Relaxed structures: CoO2

Sheets with different numbers of (0001) layers were taken from layered CoO2, stacked as in the bulk. Each sheet stands free in vacuum, and its atoms and in-plane lattice relaxed.

CoO2 (R-3m), spin-polarized, relaxed in rVV10:
{"group": "R-3m", "cell": {"a": 2.838, "c": 13.015}, "sites": [["Co", "3a", 0, 0, 0], ["O", "6c", 0, 0, 0.2614]]}

A sheet of CoO2 (R-3m), 1 layer, spin-polarized, relaxed in r2SCAN+D3(BJ):
3
Lattice="2.7727 0 0 -1.3863 2.4012 0 0 0 14.8728" pbc="T T F"
O 0 1.601 6.504
Co 0 0 7.436
O 1.386 0.8 8.369

A sheet of CoO2 (R-3m), 1 layer, spin-polarized, relaxed in rVV10:
3
Lattice="2.8328 0 0 -1.4164 2.4533 0 0 0 14.8728" pbc="T T F"
O 0 1.636 6.495
Co 0 0 7.436
O 1.416 0.818 8.378

A sheet of CoO2 (R-3m), 2 layers, spin-polarized, relaxed in r2SCAN+D3(BJ):
6
Lattice="2.7738 0 0 -1.3869 2.4021 0 0 0 19.2111" pbc="T T F"
O 0 1.601 6.461
Co 0 0 7.393
O 1.387 0.801 8.323
O 0 0 10.888
Co 1.387 0.801 11.818
O 0 1.601 12.75

A sheet of CoO2 (R-3m), 2 layers, spin-polarized, relaxed in rVV10:
6
Lattice="2.8347 0 0 -1.4174 2.455 0 0 0 19.2111" pbc="T T F"
O 0 1.637 6.477
Co 0 0 7.418
O 1.417 0.818 8.357
O 0 0 10.854
Co 1.417 0.818 11.794
O 0 1.637 12.734

A sheet of CoO2 (R-3m), 4 layers, spin-polarized, relaxed in r2SCAN+D3(BJ):
12
Lattice="2.7742 0 0 -1.3871 2.4025 0 0 0 27.8876" pbc="T T F"
O 0 1.602 6.393
Co 0 0 7.325
O 1.387 0.801 8.255
O 0 0 10.811
Co 1.387 0.801 11.741
O 0 1.602 12.671
O 1.387 0.801 15.217
Co 0 1.602 16.146
O 0 0 17.076
O 0 1.602 19.633
Co 0 0 20.562
O 1.387 0.801 21.494

A sheet of CoO2 (R-3m), 4 layers, spin-polarized, relaxed in rVV10:
12
Lattice="2.836 0 0 -1.418 2.4561 0 0 0 27.8876" pbc="T T F"
O 0 1.637 6.471
Co 0 0 7.411
O 1.418 0.819 8.349
O 0 0 10.832
Co 1.418 0.819 11.769
O 0 1.637 12.707
O 1.418 0.819 15.181
Co 0 1.637 16.118
O 0 0 17.056
O 0 1.637 19.538
Co 0 0 20.477
O 1.418 0.819 21.417
